Relaxed structures: RuIr

In RuIr, every Ir atom was replaced by Rh or Pt. Each began in the structure of RuIr, and the atoms and the lattice relaxed within its symmetry.

RuIr (P-6m2), relaxed in r2SCAN (our DFT code):
{"group": "P-6m2", "cell": {"a": 2.722, "c": 4.316}, "sites": [["Ir", "1d", "1/3", "2/3", 0.5], ["Ru", "1a", 0, 0, 0]]}

RuIr (P-6m2), relaxed in LDA+SOC (VASP):
{"group": "P-6m2", "cell": {"a": 2.701, "c": 4.289}, "sites": [["Ir", "1d", "1/3", "2/3", 0.5], ["Ru", "1a", 0, 0, 0]]}

RuIr (P-6m2), relaxed in OFR2 (VASP):
{"group": "P-6m2", "cell": {"a": 2.717, "c": 4.309}, "sites": [["Ir", "1d", "1/3", "2/3", 0.5], ["Ru", "1a", 0, 0, 0]]}

RuIr (P-6m2), relaxed in LAK (VASP):
{"group": "P-6m2", "cell": {"a": 2.754, "c": 4.364}, "sites": [["Ir", "1d", "1/3", "2/3", 0.5], ["Ru", "1a", 0, 0, 0]]}

RuRh (P-6m2), relaxed in LDA+SOC (VASP):
{"group": "P-6m2", "cell": {"a": 2.672, "c": 4.255}, "sites": [["Rh", "1d", "1/3", "2/3", 0.5], ["Ru", "1a", 0, 0, 0]]}

RuPt (P-6m2), relaxed in r2SCAN (our DFT code):
{"group": "P-6m2", "cell": {"a": 2.757, "c": 4.384}, "sites": [["Pt", "1d", "1/3", "2/3", 0.5], ["Ru", "1a", 0, 0, 0]]}

RuPt (P-6m2), relaxed in PBEsol (our DFT code):
{"group": "P-6m2", "cell": {"a": 2.742, "c": 4.366}, "sites": [["Pt", "1d", "1/3", "2/3", 0.5], ["Ru", "1a", 0, 0, 0]]}

RuPt (P-6m2), relaxed in LDA+SOC (VASP):
{"group": "P-6m2", "cell": {"a": 2.729, "c": 4.344}, "sites": [["Pt", "1d", "1/3", "2/3", 0.5], ["Ru", "1a", 0, 0, 0]]}

RuPt (P-6m2), relaxed in OFR2 (VASP):
{"group": "P-6m2", "cell": {"a": 2.747, "c": 4.372}, "sites": [["Pt", "1d", "1/3", "2/3", 0.5], ["Ru", "1a", 0, 0, 0]]}

RuPt (P-6m2), relaxed in LAK (VASP):
{"group": "P-6m2", "cell": {"a": 2.799, "c": 4.441}, "sites": [["Pt", "1d", "1/3", "2/3", 0.5], ["Ru", "1a", 0, 0, 0]]}

RuPt (P-6m2), relaxed in LDA (SIESTA):
{"group": "P-6m2", "cell": {"a": 2.726, "c": 4.343}, "sites": [["Pt", "1d", "1/3", "2/3", 0.5], ["Ru", "1a", 0, 0, 0]]}
